Monoclinic Ca2Mn2Bi6O13 from first principles

The starting structure is that of Ca4Bi6O13 (Pm), with the Ca on one of its sites replaced by Mn.

VASP relaxed the atoms and the lattice in PBE+U, with PBE PAW potentials (O, Ca_pv, Mn_pv, Bi), a 520 eV cutoff, Gaussian smearing of 0.05 eV, U = 3.9 eV on Mn d and 4×3×3 k-points along the computed cell's own vectors. r2SCAN was run once at that geometry, with no U, from the same starting spins. The spins are collinear and spin–orbit coupling is left out, so no moment has an orbital part. An atom's moment is the part within a sphere round it, so the atoms' moments needn't add up to the cell's. In a test, such moments on V to Ni lay typically 0.2 to 0.4 μB from measured ordered moments. In a test, a search of spin orders like the one below ended with antiparallel spins for three in four known antiferromagnets, and with parallel ones for seven in eight ferromagnets.

Computing times, on virtual CPUs of a shared Intel Xeon server
Method | k-points | Work | Runs | Total CPU time
PBE+U (VASP) | 4×3×3 | 1 cell of 23 atoms, relaxed | 5 | 93 min
r2SCAN (VASP) | 4×3×3 | 1 cell of 23 atoms, fixed geometry | 1 | 46 min
A total includes any relaxation, mostly from another method's geometry, and further runs for band edges, spin states, other properties or references, whose cells and meshes can differ.

The PBE+U formation energy is against the pure elements, each relaxed by the same method but with no U on Mn. It includes the fitted corrections of Wang et al. (2021) that the Materials Project uses: −0.687 eV for each O and −1.668 eV for each Mn. In a test on known compounds, such values lay typically 0.05 eV per atom from measured enthalpies, and over 0.18 in one case of ten. It doesn't show whether the crystal is stable against other compounds.

The crystal is monoclinic (Pm). Its 23-atom cell in POSCAR format:
Ca2Mn2Bi6O13
1.0
5.9262 0 -0.0381
0 7.2744 0
-3.0084 0 8.6596
O Ca Mn Bi
13 2 2 6
Direct
0.6345 0.5 0.5588
0.0817 0.5 0.4499
0.0881 0 0.4515
0.6395 0 0.5548
0.0797 0.7494 0.7031
0.3617 0.2539 0.3204
0.0797 0.2506 0.7031
0.3617 0.7461 0.3204
0.6248 0.7524 0.8047
0.8126 0.2368 0.177
0.6248 0.2476 0.8047
0.8126 0.7632 0.177
0.3751 0.5 0.0105
0.7821 0.252 0.4334
0.7821 0.748 0.4334
0.3468 0.7427 0.5683
0.3468 0.2573 0.5683
0.1245 0 0.232
0.8979 0 0.7731
0.9011 0.5 0.7788
0.1255 0.5 0.2284
0.4833 0.7703 0.9883
0.4833 0.2297 0.9883

Spin moments in μB, in the same order of atoms:
PBE+U: 0.00 0.00 0.00 0.00 0.00 0.00 0.00 0.00 0.00 0.00 0.00 0.00 0.00 0.01 −0.01 4.63 −4.63 0.00 0.00 0.00 0.00 0.00 0.00
r2SCAN: 0.00 0.00 0.00 0.00 0.01 −0.01 −0.01 0.01 0.01 0.00 −0.01 0.00 0.00 0.01 −0.01 4.56 −4.56 0.00 0.00 0.00 0.00 0.01 −0.01

Net spin moment of the 23-atom cell: PBE+U gives 0.00 μB, r2SCAN gives 0.00 μB
Formation energy: PBE+U gives −1.963 eV/atom
Volume: PBE+U gives 16.19 Å³ per atom

In PBE+U the state given has antiparallel spins that cancel, and a gap at the computed k-points. Its spins started with sizes of 5 μB on Mn. The crystal was first relaxed from a start with parallel spins, and one other pattern of signs was then tried at that geometry. That lay 4 meV per atom of Mn below the first state, so it was relaxed in its turn and is the one given. The first had parallel spins, with a net moment of 10.00 μB for this cell. So small a difference leaves the true order open. The relaxation kept the symmetry of the atoms and their starting spins. Any distortions of under 0.02 Å were then averaged out.